Relaxed structures: LiPtAl2

In LiPtAl2, every Pt atom was replaced by Rh, Pd or Ir. Each began in the structure of LiPtAl2, and the atoms and the lattice relaxed within its symmetry.

LiPtAl2 (Fm-3m), relaxed in r2SCAN (GPAW):
{"group": "Fm-3m", "cell": {"a": 6.06}, "sites": [["Al", "8c", 0.25, 0.25, 0.25], ["Li", "4a", 0, 0, 0], ["Pt", "4b", 0, 0, 0.5]]}

LiRhAl2 (Fm-3m), relaxed in r2SCAN (GPAW):
{"group": "Fm-3m", "cell": {"a": 6.01}, "sites": [["Al", "8c", 0.25, 0.25, 0.25], ["Li", "4a", 0, 0, 0], ["Rh", "4b", 0, 0, 0.5]]}

LiIrAl2 (Fm-3m), relaxed in r2SCAN (GPAW):
{"group": "Fm-3m", "cell": {"a": 6.011}, "sites": [["Al", "8c", 0.25, 0.25, 0.25], ["Ir", "4b", 0, 0, 0.5], ["Li", "4a", 0, 0, 0]]}
